Relaxed structures: LaPdSi2

Biaxial strain was applied to LaPdSi2 in the (001) plane. Positive strain is tensile. The atoms and the rest of the lattice relaxed, so that the only stress is the imposed one.

LaPdSi2 (Cmcm), relaxed in HISS+SOC:
{"group": "Cmcm", "cell": {"a": 4.324, "b": 17.054, "c": 4.204}, "sites": [["La", "4c", 0, 0.1052, 0.25], ["Pd", "4c", 0, 0.3194, 0.25], ["Si", "4c", 0, 0.2492, 0.75], ["Si", "4c", 0, 0.4634, 0.25]]}

LaPdSi2 (Cmcm), +0.75% biaxial strain in the (001) plane, relaxed in r2SCAN:
{"group": "Cmcm", "cell": {"a": 4.383, "b": 17.216, "c": 4.212}, "sites": [["La", "4c", 0, 0.1051, 0.25], ["Pd", "4c", 0, 0.3199, 0.25], ["Si", "4c", 0, 0.2486, 0.75], ["Si", "4c", 0, 0.4635, 0.25]]}

LaPdSi2 (Cmcm), +0.75% biaxial strain in the (001) plane, relaxed in PBEsol:
{"group": "Cmcm", "cell": {"a": 4.333, "b": 17.01, "c": 4.188}, "sites": [["La", "4c", 0, 0.1051, 0.25], ["Pd", "4c", 0, 0.3202, 0.25], ["Si", "4c", 0, 0.2485, 0.75], ["Si", "4c", 0, 0.4634, 0.25]]}

LaPdSi2 (Cmcm), +0.75% biaxial strain in the (001) plane, relaxed in HSE06:
{"group": "Cmcm", "cell": {"a": 4.36, "b": 17.147, "c": 4.199}, "sites": [["La", "4c", 0, 0.1051, 0.25], ["Pd", "4c", 0, 0.3194, 0.25], ["Si", "4c", 0, 0.2487, 0.75], ["Si", "4c", 0, 0.463, 0.25]]}

LaPdSi2 (Cmcm), +0.75% biaxial strain in the (001) plane, relaxed in HISS+SOC:
{"group": "Cmcm", "cell": {"a": 4.356, "b": 17.182, "c": 4.178}, "sites": [["La", "4c", 0, 0.1054, 0.25], ["Pd", "4c", 0, 0.3195, 0.25], ["Si", "4c", 0, 0.2487, 0.75], ["Si", "4c", 0, 0.463, 0.25]]}

LaPdSi2 (Cmcm), +1.5% biaxial strain in the (001) plane, relaxed in r2SCAN:
{"group": "Cmcm", "cell": {"a": 4.415, "b": 17.345, "c": 4.185}, "sites": [["La", "4c", 0, 0.105, 0.25], ["Pd", "4c", 0, 0.32, 0.25], ["Si", "4c", 0, 0.2481, 0.75], ["Si", "4c", 0, 0.4631, 0.25]]}

LaPdSi2 (Cmcm), +1.5% biaxial strain in the (001) plane, relaxed in PBEsol:
{"group": "Cmcm", "cell": {"a": 4.366, "b": 17.137, "c": 4.16}, "sites": [["La", "4c", 0, 0.1048, 0.25], ["Pd", "4c", 0, 0.3204, 0.25], ["Si", "4c", 0, 0.2479, 0.75], ["Si", "4c", 0, 0.463, 0.25]]}

LaPdSi2 (Cmcm), +1.5% biaxial strain in the (001) plane, relaxed in HSE06:
{"group": "Cmcm", "cell": {"a": 4.393, "b": 17.274, "c": 4.172}, "sites": [["La", "4c", 0, 0.1053, 0.25], ["Pd", "4c", 0, 0.3196, 0.25], ["Si", "4c", 0, 0.2481, 0.75], ["Si", "4c", 0, 0.4626, 0.25]]}

LaPdSi2 (Cmcm), +1.5% biaxial strain in the (001) plane, relaxed in HISS+SOC:
{"group": "Cmcm", "cell": {"a": 4.389, "b": 17.31, "c": 4.153}, "sites": [["La", "4c", 0, 0.1056, 0.25], ["Pd", "4c", 0, 0.3196, 0.25], ["Si", "4c", 0, 0.2482, 0.75], ["Si", "4c", 0, 0.4627, 0.25]]}

LaPdSi2 (Cmcm), +2.25% biaxial strain in the (001) plane, relaxed in r2SCAN:
{"group": "Cmcm", "cell": {"a": 4.448, "b": 17.473, "c": 4.159}, "sites": [["La", "4c", 0, 0.1048, 0.25], ["Pd", "4c", 0, 0.3201, 0.25], ["Si", "4c", 0, 0.2476, 0.75], ["Si", "4c", 0, 0.4627, 0.25]]}

LaPdSi2 (Cmcm), +2.25% biaxial strain in the (001) plane, relaxed in PBEsol:
{"group": "Cmcm", "cell": {"a": 4.398, "b": 17.263, "c": 4.133}, "sites": [["La", "4c", 0, 0.1046, 0.25], ["Pd", "4c", 0, 0.3205, 0.25], ["Si", "4c", 0, 0.2472, 0.75], ["Si", "4c", 0, 0.4626, 0.25]]}

LaPdSi2 (Cmcm), +2.25% biaxial strain in the (001) plane, relaxed in HSE06:
{"group": "Cmcm", "cell": {"a": 4.425, "b": 17.402, "c": 4.146}, "sites": [["La", "4c", 0, 0.1054, 0.25], ["Pd", "4c", 0, 0.3198, 0.25], ["Si", "4c", 0, 0.2476, 0.75], ["Si", "4c", 0, 0.4623, 0.25]]}

LaPdSi2 (Cmcm), +2.25% biaxial strain in the (001) plane, relaxed in HISS+SOC:
{"group": "Cmcm", "cell": {"a": 4.421, "b": 17.438, "c": 4.128}, "sites": [["La", "4c", 0, 0.1055, 0.25], ["Pd", "4c", 0, 0.3198, 0.25], ["Si", "4c", 0, 0.2477, 0.75], ["Si", "4c", 0, 0.4624, 0.25]]}

LaPdSi2 (Cmcm), +2.25% biaxial strain in the (001) plane, other dimensions held, relaxed in r2SCAN:
{"group": "Cmcm", "cell": {"a": 4.448, "b": 17.473, "c": 4.24}, "sites": [["La", "4c", 0, 0.1057, 0.25], ["Pd", "4c", 0, 0.3195, 0.25], ["Si", "4c", 0, 0.2485, 0.75], ["Si", "4c", 0, 0.463, 0.25]]}

LaPdSi2 (Cmcm), +2.25% biaxial strain in the (001) plane, other dimensions held, relaxed in PBEsol:
{"group": "Cmcm", "cell": {"a": 4.398, "b": 17.263, "c": 4.217}, "sites": [["La", "4c", 0, 0.1056, 0.25], ["Pd", "4c", 0, 0.3199, 0.25], ["Si", "4c", 0, 0.2483, 0.75], ["Si", "4c", 0, 0.4628, 0.25]]}

LaPdSi2 (Cmcm), +2.25% biaxial strain in the (001) plane, other dimensions held, relaxed in HSE06:
{"group": "Cmcm", "cell": {"a": 4.425, "b": 17.402, "c": 4.228}, "sites": [["La", "4c", 0, 0.1061, 0.25], ["Pd", "4c", 0, 0.3191, 0.25], ["Si", "4c", 0, 0.2486, 0.75], ["Si", "4c", 0, 0.4624, 0.25]]}

LaPdSi2 (Cmcm), +2.25% biaxial strain in the (001) plane, other dimensions held, relaxed in HISS+SOC:
{"group": "Cmcm", "cell": {"a": 4.421, "b": 17.438, "c": 4.204}, "sites": [["La", "4c", 0, 0.1062, 0.25], ["Pd", "4c", 0, 0.319, 0.25], ["Si", "4c", 0, 0.2485, 0.75], ["Si", "4c", 0, 0.4625, 0.25]]}
